Relaxed structures: Rb2ZnCl4

In Rb2ZnCl4, every Rb atom was replaced by K or Cs. Each began in the structure of Rb2ZnCl4, and the atoms and the lattice relaxed within its symmetry.

Rb2ZnCl4 (I4/mmm), relaxed in PBEsol+D3(BJ) (VASP):
{"group": "I4/mmm", "cell": {"a": 4.862, "c": 15.589}, "sites": [["Cl", "4c", 0, 0.5, 0], ["Cl", "4e", 0, 0, 0.1549], ["Rb", "4e", 0, 0, 0.3581], ["Zn", "2a", 0, 0, 0]]}

Rb2ZnCl4 (I4/mmm), relaxed in BEEF-vdW (VASP):
{"group": "I4/mmm", "cell": {"a": 5.115, "c": 16.212}, "sites": [["Cl", "4c", 0, 0.5, 0], ["Cl", "4e", 0, 0, 0.1521], ["Rb", "4e", 0, 0, 0.3591], ["Zn", "2a", 0, 0, 0]]}

Rb2ZnCl4 (I4/mmm), relaxed in r2SCAN+D3(BJ)-ATM (our DFT code):
{"group": "I4/mmm", "cell": {"a": 4.95, "c": 15.892}, "sites": [["Cl", "4c", 0, 0.5, 0], ["Cl", "4e", 0, 0, 0.1531], ["Rb", "4e", 0, 0, 0.3586], ["Zn", "2a", 0, 0, 0]]}

K2ZnCl4 (I4/mmm), relaxed in HSE06 (our DFT code):
{"group": "I4/mmm", "cell": {"a": 4.985, "c": 15.386}, "sites": [["Cl", "4c", 0, 0.5, 0], ["Cl", "4e", 0, 0, 0.1571], ["K", "4e", 0, 0, 0.3609], ["Zn", "2a", 0, 0, 0]]}

K2ZnCl4 (I4/mmm), relaxed in PBEsol (our DFT code):
{"group": "I4/mmm", "cell": {"a": 4.901, "c": 15.197}, "sites": [["Cl", "4c", 0, 0.5, 0], ["Cl", "4e", 0, 0, 0.158], ["K", "4e", 0, 0, 0.3611], ["Zn", "2a", 0, 0, 0]]}

K2ZnCl4 (I4/mmm), relaxed in r2SCAN (our DFT code):
{"group": "I4/mmm", "cell": {"a": 4.922, "c": 15.369}, "sites": [["Cl", "4c", 0, 0.5, 0], ["Cl", "4e", 0, 0, 0.1581], ["K", "4e", 0, 0, 0.3605], ["Zn", "2a", 0, 0, 0]]}

K2ZnCl4 (I4/mmm), relaxed in BEEF-vdW (VASP):
{"group": "I4/mmm", "cell": {"a": 5.029, "c": 15.63}, "sites": [["Cl", "4c", 0, 0.5, 0], ["Cl", "4e", 0, 0, 0.1582], ["K", "4e", 0, 0, 0.3603], ["Zn", "2a", 0, 0, 0]]}

K2ZnCl4 (I4/mmm), relaxed in r2SCAN+D3(BJ)-ATM (our DFT code):
{"group": "I4/mmm", "cell": {"a": 4.885, "c": 15.312}, "sites": [["Cl", "4c", 0, 0.5, 0], ["Cl", "4e", 0, 0, 0.159], ["K", "4e", 0, 0, 0.3601], ["Zn", "2a", 0, 0, 0]]}

Cs2ZnCl4 (I4/mmm), unstable to distortion according to a learned potential, relaxed in PBEsol+D3(BJ) (VASP):
{"group": "I4/mmm", "cell": {"a": 4.961, "c": 16.185}, "sites": [["Cl", "4c", 0, 0.5, 0], ["Cl", "4e", 0, 0, 0.1478], ["Cs", "4e", 0, 0, 0.356], ["Zn", "2a", 0, 0, 0]]}

Cs2ZnCl4 (I4/mmm), unstable to distortion according to a learned potential, relaxed in BEEF-vdW (VASP):
{"group": "I4/mmm", "cell": {"a": 5.28, "c": 16.761}, "sites": [["Cl", "4c", 0, 0.5, 0], ["Cl", "4e", 0, 0, 0.1441], ["Cs", "4e", 0, 0, 0.3586], ["Zn", "2a", 0, 0, 0]]}

Cs2ZnCl4 (I4/mmm), unstable to distortion according to a learned potential, relaxed in r2SCAN+D3(BJ)-ATM (our DFT code):
{"group": "I4/mmm", "cell": {"a": 5.082, "c": 16.539}, "sites": [["Cl", "4c", 0, 0.5, 0], ["Cl", "4e", 0, 0, 0.1449], ["Cs", "4e", 0, 0, 0.3568], ["Zn", "2a", 0, 0, 0]]}

K2ZnCl4 (I4/mmm), held on the lattice of Rb2ZnCl4, relaxed in HSE06 (our DFT code):
{"group": "I4/mmm", "cell": {"a": 5.05, "c": 15.975}, "sites": [["Cl", "4c", 0, 0.5, 0], ["Cl", "4e", 0, 0, 0.152], ["K", "4e", 0, 0, 0.3635], ["Zn", "2a", 0, 0, 0]]}

K2ZnCl4 (I4/mmm), held on the lattice of Rb2ZnCl4, relaxed in PBEsol (our DFT code):
{"group": "I4/mmm", "cell": {"a": 4.954, "c": 15.757}, "sites": [["Cl", "4c", 0, 0.5, 0], ["Cl", "4e", 0, 0, 0.1533], ["K", "4e", 0, 0, 0.3631], ["Zn", "2a", 0, 0, 0]]}

K2ZnCl4 (I4/mmm), held on the lattice of Rb2ZnCl4, relaxed in r2SCAN (our DFT code):
{"group": "I4/mmm", "cell": {"a": 4.989, "c": 15.951}, "sites": [["Cl", "4c", 0, 0.5, 0], ["Cl", "4e", 0, 0, 0.1533], ["K", "4e", 0, 0, 0.3625], ["Zn", "2a", 0, 0, 0]]}

K2ZnCl4 (I4/mmm), held on the lattice of Rb2ZnCl4, relaxed in BEEF-vdW (VASP):
{"group": "I4/mmm", "cell": {"a": 5.115, "c": 16.216}, "sites": [["Cl", "4c", 0, 0.5, 0], ["Cl", "4e", 0, 0, 0.1538], ["K", "4e", 0, 0, 0.362], ["Zn", "2a", 0, 0, 0]]}

K2ZnCl4 (I4/mmm), held on the lattice of Rb2ZnCl4, relaxed in r2SCAN+D3(BJ)-ATM (our DFT code):
{"group": "I4/mmm", "cell": {"a": 4.95, "c": 15.891}, "sites": [["Cl", "4c", 0, 0.5, 0], ["Cl", "4e", 0, 0, 0.1546], ["K", "4e", 0, 0, 0.3613], ["Zn", "2a", 0, 0, 0]]}
